Hexagonal ScZrPd4Ga2 from first principles

The starting structure is a calculated one from the Open Quantum Materials Database.

Our DFT code relaxed the cell in r2SCAN, with our DFT code's soft PAW datasets, plane waves to 500 eV, Gaussian smearing of 0.1 eV. A copy was also relaxed with PBEsol (our DFT code) and the machine-learned potential MACE-MPA-0.

Computing times, on virtual CPUs of a shared Intel Xeon server
Method | k-points | One run
r2SCAN (our DFT code) | 10×10×5 | 2 min on 1 CPU
PBEsol (our DFT code) | 10×10×5 | 80 s on 1 CPU
mBEEF (VASP) | 10×10×5 | not given
r2SCAN+SOC (our DFT code) | 10×10×5 | 3.1 min on 2 CPUs
HSE06 (our DFT code) | 8×8×4 | 76 s on 6 CPUs
HSEsol (our DFT code) | 8×8×4 | 85 s on 6 CPUs
MACE-MPA-0 | n/a | under 1 s on 1 CPU
One run is the wall time to compute the 8-atom cell from scratch, at fixed geometry with those k-points, plus any analysis of its bands, orbitals and charges, which differs between methods.

The resistivity is only the part that phonons cause in a perfect, ordered crystal, by the Boltzmann equation with harmonic phonons and no thermal expansion. In tests, half of 74 compounds measured 1.1 to 2 times r2SCAN's value, or 1.2 to 2.1 times PBEsol's, in part from their defects. A quarter measured more, carbides often several times as much, and a few about a third less than was computed. The mean over directions is the inverse of the mean conductivity, and is near a polycrystal's value. The density of states is a broadened average over interpolated bands, and can be 20% or more from the value at the Fermi level itself.

Hexagonal, P-6m2 (No. 187), with a = 4.281 Å, c = 8.575 Å
Sc 1e (2/3, 1/3, 0)
Ga 2h (1/3, 2/3, 0.245)
Zr 1b (0, 0, 1/2)
Pd 2i (2/3, 1/3, 0.338), 2g (0, 0, 0.166)

Formation energy (eV/atom): r2SCAN gives −0.834, PBEsol gives −0.821, MACE-MPA-0 gives −0.805
Volume per atom (Å³): r2SCAN gives 17.01, PBEsol gives 16.67, MACE-MPA-0 gives 17.56
Resistivity from phonons at 300 K (mean over directions), in μΩ cm: r2SCAN gives 32.6, PBEsol gives 31.8
Bulk modulus (GPa): PBEsol gives 150, MACE-MPA-0 gives 126
Density of states at E_F (states/eV per atom): r2SCAN gives 0.60, PBEsol gives 0.63

It has no band gap in r2SCAN. It has none in HSE06 or HSEsol either.

At 0 K, r2SCAN finds no imaginary vibration in a supercell of 256 atoms.